Crystal record: LiPdSi2 (Cmcm)

This crystal was derived from LiNiSi2 (Cmcm; itself made from LaNiSi2 by substitution) by replacing Ni by Pd.

Method
We optimised the atoms and lattice with plane-wave PBE in GPAW, keeping the symmetry. For comparison we relaxed it with the machine-learned potential MACE-MPA-0.

Computing times, on virtual CPUs of a shared server
Method | k-points | One run
PBE (GPAW) | 10×11×11 | 8.5 min on 8 CPUs
SCAN (VASP) | 10×11×11 | not given
MACE-MPA-0 | n/a | under 1 s on 1 CPU
One run is the wall time to compute the 8-atom cell from scratch, at fixed geometry with those k-points, plus any analysis of its bands, orbitals and charges, which differs between methods.

A machine-learned potential finds that this structure, once disturbed, distorts and gains at least 47 meV per atom. The density of states is a broadened average over interpolated bands, and can be 20% or more from the value at the Fermi level itself.

Structure
The crystal is orthorhombic (Cmcm). Its primitive cell in JSON:
{"lattice_angstrom": [[0.0, 0.0, -3.772], [-3.6521, 0.0, 0.0], [-1.8261, 9.466, 0.0]], "species": ["Li", "Li", "Si", "Si", "Si", "Si", "Pd", "Pd"], "fractional": [[0.75, 0.9019, 0.1961], [0.25, 0.0981, 0.8039], [0.75, 0.5362, 0.9277], [0.25, 0.4638, 0.0723], [0.75, 0.252, 0.4961], [0.25, 0.748, 0.5039], [0.75, 0.6637, 0.6727], [0.25, 0.3363, 0.3273]]}

Properties
Property | PBE | MACE-MPA-0
Formation energy (eV/atom) | −0.297 | −0.333
Volume per atom (Å³) | 16.30 | 16.22
Bulk modulus (GPa) | n/a | 78
Density of states at E_F (states/eV per atom) | 0.42 | n/a

It has no band gap in PBE, and the states at the Fermi level are mainly Pd d and Si p. Local-orbital LDA in the program SIESTA has no result, as it relaxes the crystal to another structure.

Stability
At 0 K, MACE-MPA-0 finds it unstable, with imaginary vibration in a supercell of 32 atoms (down to 90i cm⁻¹).